Relaxed structures: LiAg3Ir2O6

A uniaxial stress strained LiAg3Ir2O6 along [010]. Positive strain is tensile. The atoms and the rest of the lattice relaxed, so that the only stress is the imposed one.

LiAg3Ir2O6 (C2/m), spin-polarized, relaxed in PBE (VASP):
{"group": "C2/m", "cell": {"a": 5.348, "b": 9.252, "c": 6.596, "beta": 105.76}, "sites": [["Ag", "2a", 0, 0, 0], ["Ag", "4g", 0, 0.3281, 0], ["Ir", "4h", 0, 0.1667, 0.5], ["Li", "2d", 0, 0.5, 0.5], ["O", "4i", 0.0905, 0, 0.3348], ["O", "8j", 0.1217, 0.3235, 0.3351]]}

LiAg3Ir2O6 (C2/m), -1% uniaxial strain along [010], spin-polarized, relaxed in PBE (VASP):
{"group": "C2/m", "cell": {"a": 5.369, "b": 9.16, "c": 6.612, "beta": 105.87}, "sites": [["Ag", "2a", 0, 0, 0], ["Ag", "4g", 0, 0.3288, 0], ["Ir", "4h", 0, 0.167, 0.5], ["Li", "2d", 0, 0.5, 0.5], ["O", "4i", 0.0921, 0, 0.3341], ["O", "8j", 0.1227, 0.3238, 0.3349]]}

LiAg3Ir2O6 (C2/m), -2% uniaxial strain along [010], spin-polarized, relaxed in PBE (VASP):
{"group": "C2/m", "cell": {"a": 5.39, "b": 9.067, "c": 6.627, "beta": 105.99}, "sites": [["Ag", "2a", 0, 0, 0], ["Ag", "4g", 0, 0.3295, 0], ["Ir", "4h", 0, 0.1672, 0.5], ["Li", "2d", 0, 0.5, 0.5], ["O", "4i", 0.0938, 0, 0.3332], ["O", "8j", 0.1235, 0.3241, 0.3347]]}

LiAg3Ir2O6 (C2/m), -3% uniaxial strain along [010], spin-polarized, relaxed in PBE (VASP):
{"group": "C2/m", "cell": {"a": 5.409, "b": 8.975, "c": 6.643, "beta": 106.08}, "sites": [["Ag", "2a", 0, 0, 0], ["Ag", "4g", 0, 0.33, 0], ["Ir", "4h", 0, 0.1672, 0.5], ["Li", "2d", 0, 0.5, 0.5], ["O", "4i", 0.0959, 0, 0.3321], ["O", "8j", 0.1243, 0.3244, 0.3346]]}

LiAg3Ir2O6 (C2/m), -3% uniaxial strain along [010], other dimensions held, spin-polarized, relaxed in PBE (VASP):
{"group": "C2/m", "cell": {"a": 5.348, "b": 8.975, "c": 6.596, "beta": 105.76}, "sites": [["Ag", "2a", 0, 0, 0], ["Ag", "4g", 0, 0.3305, 0], ["Ir", "4h", 0, 0.1668, 0.5], ["Li", "2d", 0, 0.5, 0.5], ["O", "4i", 0.0984, 0, 0.3316], ["O", "8j", 0.1224, 0.3256, 0.3338]]}
